Relaxed structures: PtS2

Sheets with different numbers of (0001) layers were taken from layered PtS2, stacked as in the bulk. Each sheet stands free in vacuum, and its atoms and in-plane lattice relaxed.

A sheet of PtS2 (P63mc), 1 layer, relaxed in r2SCAN+D3(BJ) (VASP):
3
Lattice="3.5246 0 0 -1.7623 3.0524 0 0 0 15.4746" pbc="T T F"
S 1.762 1.017 6.491
Pt 0 2.035 7.736
S 0 0 8.982

A sheet of PtS2 (P63mc), 1 layer, relaxed in rev-vdW-DF2 (VASP):
3
Lattice="3.5434 0 0 -1.7717 3.0687 0 0 0 15.4746" pbc="T T F"
S 1.772 1.023 6.488
Pt 0 2.046 7.736
S 0 0 8.984

A sheet of PtS2 (P63mc), 1 layer, relaxed in LDA (Quantum ESPRESSO):
3
Lattice="3.5091 0 0 -1.7545 3.0389 0 0 0 15.4746" pbc="T T F"
S 1.755 1.013 6.521
Pt 0 2.026 7.736
S 0 0 8.951

A sheet of PtS2 (P63mc), 2 layers, relaxed in r2SCAN+D3(BJ) (VASP):
6
Lattice="3.5297 0 0 -1.7649 3.0568 0 0 0 20.7112" pbc="T T F"
S 1.765 1.019 6.432
Pt 0 2.038 7.676
S 0 0 8.914
S 0 2.038 11.797
Pt 1.765 1.019 13.031
S 0 0 14.276

A sheet of PtS2 (P63mc), 2 layers, relaxed in rev-vdW-DF2 (VASP):
6
Lattice="3.5519 0 0 -1.7759 3.076 0 0 0 20.7112" pbc="T T F"
S 1.776 1.025 6.468
Pt 0 2.051 7.715
S 0 0 8.957
S 0 2.051 11.755
Pt 1.776 1.025 12.992
S 0 0 14.24

A sheet of PtS2 (P63mc), 2 layers, relaxed in LDA (Quantum ESPRESSO):
6
Lattice="3.5185 0 0 -1.7592 3.0471 0 0 0 20.7112" pbc="T T F"
S 1.759 1.016 6.615
Pt 0 2.031 7.828
S 0 0 9.039
S 0 2.031 11.674
Pt 1.759 1.016 12.879
S 0 0 14.093

A sheet of PtS2 (P63mc), 4 layers, relaxed in r2SCAN+D3(BJ) (VASP):
12
Lattice="3.5329 0 0 -1.7664 3.0595 0 0 0 31.1845" pbc="T T F"
S 1.766 1.02 6.342
Pt 0 2.04 7.584
S 0 0 8.82
S 0 2.04 11.691
Pt 1.766 1.02 12.924
S 0 0 14.162
S 1.766 1.02 17.02
Pt 0 2.04 18.253
S 0 0 19.492
S 0 2.04 22.366
Pt 1.766 1.02 23.598
S 0 0 24.842

A sheet of PtS2 (P63mc), 4 layers, relaxed in rev-vdW-DF2 (VASP):
12
Lattice="3.5562 0 0 -1.7781 3.0797 0 0 0 31.1845" pbc="T T F"
S 1.778 1.027 6.439
Pt 0 2.053 7.683
S 0 0 8.923
S 0 2.053 11.716
Pt 1.778 1.027 12.954
S 0 0 14.199
S 1.778 1.027 16.987
Pt 0 2.053 18.225
S 0 0 19.469
S 0 2.053 22.261
Pt 1.778 1.027 23.496
S 0 0 24.742

A sheet of PtS2 (P63mc), 4 layers, relaxed in LDA (Quantum ESPRESSO):
12
Lattice="3.5232 0 0 -1.7616 3.0512 0 0 0 31.1845" pbc="T T F"
S 1.762 1.017 6.814
Pt 0 2.034 8.024
S 0 0 9.233
S 0 2.034 11.862
Pt 1.762 1.017 13.068
S 0 0 14.282
S 1.762 1.017 16.906
Pt 0 2.034 18.111
S 0 0 19.325
S 0 2.034 21.951
Pt 1.762 1.017 23.153
S 0 0 24.365
